Relaxed structures: MgLa2Al

In MgLa2Al, one Al atom in 8 was replaced by Si or Zn. All runs used one cell of 32 atoms, in which the atoms and the lattice relaxed.

MgLa2Al (P4/mmm), relaxed in r2SCAN:
{"group": "P4/mmm", "cell": {"a": 3.838, "c": 8.051}, "sites": [["Al", "1d", 0.5, 0.5, 0.5], ["La", "2g", 0, 0, 0.2689], ["Mg", "1c", 0.5, 0.5, 0]]}

MgLa2Al (P4/mmm), relaxed in PBEsol:
{"group": "P4/mmm", "cell": {"a": 3.77, "c": 7.896}, "sites": [["Al", "1d", 0.5, 0.5, 0.5], ["La", "2g", 0, 0, 0.2674], ["Mg", "1c", 0.5, 0.5, 0]]}

MgLa2Al (P4/mmm), relaxed in r2SCAN+SOC:
{"group": "P4/mmm", "cell": {"a": 3.838, "c": 8.049}, "sites": [["Al", "1d", 0.5, 0.5, 0.5], ["La", "2g", 0, 0, 0.2689], ["Mg", "1c", 0.5, 0.5, 0]]}

Si substituting for Al in MgLa2Al (P4/mmm), 1 in 8, relaxed in r2SCAN:
{"group": "I4/mmm", "cell": {"a": 10.867, "c": 15.981}, "sites": [["Al", "2b", 0, 0, 0.5], ["Al", "4c", 0, 0.5, 0], ["Al", "8h", 0.2432, 0.2432, 0.5], ["La", "16n", 0, 0.2434, 0.1121], ["La", "16n", 0, 0.2529, 0.3816], ["Mg", "4d", 0, 0.5, 0.25], ["Mg", "4e", 0, 0, 0.2536], ["Mg", "8f", 0.25, 0.25, 0.25], ["Si", "2a", 0, 0, 0]]}

Si substituting for Al in MgLa2Al (P4/mmm), 1 in 8, relaxed in PBEsol:
{"group": "I4/mmm", "cell": {"a": 10.656, "c": 15.745}, "sites": [["Al", "2b", 0, 0, 0.5], ["Al", "4c", 0, 0.5, 0], ["Al", "8h", 0.2439, 0.2439, 0.5], ["La", "16n", 0, 0.2436, 0.1128], ["La", "16n", 0, 0.2522, 0.3815], ["Mg", "4d", 0, 0.5, 0.25], ["Mg", "4e", 0, 0, 0.2533], ["Mg", "8f", 0.25, 0.25, 0.25], ["Si", "2a", 0, 0, 0]]}

Si substituting for Al in MgLa2Al (P4/mmm), 1 in 8, relaxed in r2SCAN+SOC:
{"group": "I4/mmm", "cell": {"a": 10.861, "c": 15.996}, "sites": [["Al", "2b", 0, 0, 0.5], ["Al", "4c", 0, 0.5, 0], ["Al", "8h", 0.2433, 0.2433, 0.5], ["La", "16n", 0, 0.2434, 0.112], ["La", "16n", 0, 0.253, 0.3817], ["Mg", "4d", 0, 0.5, 0.25], ["Mg", "4e", 0, 0, 0.2536], ["Mg", "8f", 0.25, 0.25, 0.25], ["Si", "2a", 0, 0, 0]]}

Zn substituting for Al in MgLa2Al (P4/mmm), 1 in 8, relaxed in r2SCAN:
{"group": "I4/mmm", "cell": {"a": 10.86, "c": 16.037}, "sites": [["Al", "2b", 0, 0, 0.5], ["Al", "4c", 0, 0.5, 0], ["Al", "8h", 0.2492, 0.2492, 0.5], ["La", "16n", 0, 0.2478, 0.1136], ["La", "16n", 0, 0.2499, 0.3838], ["Mg", "4d", 0, 0.5, 0.25], ["Mg", "4e", 0, 0, 0.2495], ["Mg", "8f", 0.25, 0.25, 0.25], ["Zn", "2a", 0, 0, 0]]}

Zn substituting for Al in MgLa2Al (P4/mmm), 1 in 8, relaxed in PBEsol:
{"group": "I4/mmm", "cell": {"a": 10.673, "c": 15.717}, "sites": [["Al", "2b", 0, 0, 0.5], ["Al", "4c", 0, 0.5, 0], ["Al", "8h", 0.2486, 0.2486, 0.5], ["La", "16n", 0, 0.2479, 0.1143], ["La", "16n", 0, 0.2501, 0.3828], ["Mg", "4d", 0, 0.5, 0.25], ["Mg", "4e", 0, 0, 0.2501], ["Mg", "8f", 0.25, 0.25, 0.25], ["Zn", "2a", 0, 0, 0]]}

Zn substituting for Al in MgLa2Al (P4/mmm), 1 in 8, relaxed in r2SCAN+SOC:
{"group": "I4/mmm", "cell": {"a": 10.862, "c": 16.026}, "sites": [["Al", "2b", 0, 0, 0.5], ["Al", "4c", 0, 0.5, 0], ["Al", "8h", 0.2492, 0.2492, 0.5], ["La", "16n", 0, 0.2477, 0.1137], ["La", "16n", 0, 0.2499, 0.3838], ["Mg", "4d", 0, 0.5, 0.25], ["Mg", "4e", 0, 0, 0.2495], ["Mg", "8f", 0.25, 0.25, 0.25], ["Zn", "2a", 0, 0, 0]]}
